Relaxed structures: HfSnSSe3

Hydrostatic pressure was applied to HfSnSSe3. The atoms and the lattice relaxed at each pressure.

HfSnSSe3 (P3m1), relaxed in HSE06+D3 (VASP):
{"group": "P3m1", "cell": {"a": 3.733, "c": 12.528}, "sites": [["Hf", "1b", "1/3", "2/3", 0.5028], ["S", "1a", 0, 0, 0.8792], ["Se", "1a", 0, 0, 0.3783], ["Se", "1c", "2/3", "1/3", 0.1194], ["Se", "1c", "2/3", "1/3", 0.627], ["Sn", "1b", "1/3", "2/3", 0.9932]]}

HfSnSSe3 (P3m1), relaxed in rev-vdW-DF2 (Quantum ESPRESSO):
{"group": "P3m1", "cell": {"a": 3.758, "c": 12.235}, "sites": [["Hf", "1b", "1/3", "2/3", 0.5037], ["S", "1a", 0, 0, 0.8726], ["Se", "1a", 0, 0, 0.3757], ["Se", "1c", "2/3", "1/3", 0.1241], ["Se", "1c", "2/3", "1/3", 0.6313], ["Sn", "1b", "1/3", "2/3", 0.9926]]}

HfSnSSe3 (P3m1), at 1 GPa, relaxed in HSE06+D3 (VASP):
{"group": "P3m1", "cell": {"a": 3.715, "c": 12.136}, "sites": [["Hf", "1b", "1/3", "2/3", 0.5028], ["S", "1a", 0, 0, 0.8753], ["Se", "1a", 0, 0, 0.374], ["Se", "1c", "2/3", "1/3", 0.1235], ["Se", "1c", "2/3", "1/3", 0.6312], ["Sn", "1b", "1/3", "2/3", 0.9932]]}

HfSnSSe3 (P3m1), at 1 GPa, relaxed in rev-vdW-DF2 (Quantum ESPRESSO):
{"group": "P3m1", "cell": {"a": 3.739, "c": 11.95}, "sites": [["Hf", "1b", "1/3", "2/3", 0.5036], ["S", "1a", 0, 0, 0.8697], ["Se", "1a", 0, 0, 0.3724], ["Se", "1c", "2/3", "1/3", 0.1272], ["Se", "1c", "2/3", "1/3", 0.6345], ["Sn", "1b", "1/3", "2/3", 0.9926]]}

HfSnSSe3 (P3m1), at 1 GPa, relaxed in r2SCAN+D3(BJ) (VASP):
{"group": "P3m1", "cell": {"a": 3.728, "c": 11.996}, "sites": [["Hf", "1b", "1/3", "2/3", 0.5033], ["S", "1a", 0, 0, 0.8725], ["Se", "1a", 0, 0, 0.3734], ["Se", "1c", "2/3", "1/3", 0.1254], ["Se", "1c", "2/3", "1/3", 0.6327], ["Sn", "1b", "1/3", "2/3", 0.9927]]}

HfSnSSe3 (P3m1), at 2 GPa, relaxed in HSE06+D3 (VASP):
{"group": "P3m1", "cell": {"a": 3.699, "c": 11.886}, "sites": [["Hf", "1b", "1/3", "2/3", 0.5029], ["S", "1a", 0, 0, 0.8726], ["Se", "1a", 0, 0, 0.3712], ["Se", "1c", "2/3", "1/3", 0.1261], ["Se", "1c", "2/3", "1/3", 0.6342], ["Sn", "1b", "1/3", "2/3", 0.993]]}

HfSnSSe3 (P3m1), at 2 GPa, relaxed in rev-vdW-DF2 (Quantum ESPRESSO):
{"group": "P3m1", "cell": {"a": 3.723, "c": 11.755}, "sites": [["Hf", "1b", "1/3", "2/3", 0.5036], ["S", "1a", 0, 0, 0.8677], ["Se", "1a", 0, 0, 0.37], ["Se", "1c", "2/3", "1/3", 0.1294], ["Se", "1c", "2/3", "1/3", 0.6368], ["Sn", "1b", "1/3", "2/3", 0.9926]]}

HfSnSSe3 (P3m1), at 2 GPa, relaxed in r2SCAN+D3(BJ) (VASP):
{"group": "P3m1", "cell": {"a": 3.713, "c": 11.807}, "sites": [["Hf", "1b", "1/3", "2/3", 0.5033], ["S", "1a", 0, 0, 0.8704], ["Se", "1a", 0, 0, 0.3712], ["Se", "1c", "2/3", "1/3", 0.1274], ["Se", "1c", "2/3", "1/3", 0.635], ["Sn", "1b", "1/3", "2/3", 0.9926]]}

HfSnSSe3 (P3m1), at 4 GPa, relaxed in HSE06+D3 (VASP):
{"group": "P3m1", "cell": {"a": 3.67, "c": 11.569}, "sites": [["Hf", "1b", "1/3", "2/3", 0.5031], ["S", "1a", 0, 0, 0.8689], ["Se", "1a", 0, 0, 0.3675], ["Se", "1c", "2/3", "1/3", 0.1295], ["Se", "1c", "2/3", "1/3", 0.6382], ["Sn", "1b", "1/3", "2/3", 0.9927]]}

HfSnSSe3 (P3m1), at 4 GPa, relaxed in rev-vdW-DF2 (Quantum ESPRESSO):
{"group": "P3m1", "cell": {"a": 3.693, "c": 11.487}, "sites": [["Hf", "1b", "1/3", "2/3", 0.5036], ["S", "1a", 0, 0, 0.8647], ["Se", "1a", 0, 0, 0.3665], ["Se", "1c", "2/3", "1/3", 0.1324], ["Se", "1c", "2/3", "1/3", 0.6403], ["Sn", "1b", "1/3", "2/3", 0.9924]]}

HfSnSSe3 (P3m1), at 4 GPa, relaxed in r2SCAN+D3(BJ) (VASP):
{"group": "P3m1", "cell": {"a": 3.685, "c": 11.539}, "sites": [["Hf", "1b", "1/3", "2/3", 0.5034], ["S", "1a", 0, 0, 0.8675], ["Se", "1a", 0, 0, 0.368], ["Se", "1c", "2/3", "1/3", 0.1304], ["Se", "1c", "2/3", "1/3", 0.6384], ["Sn", "1b", "1/3", "2/3", 0.9924]]}
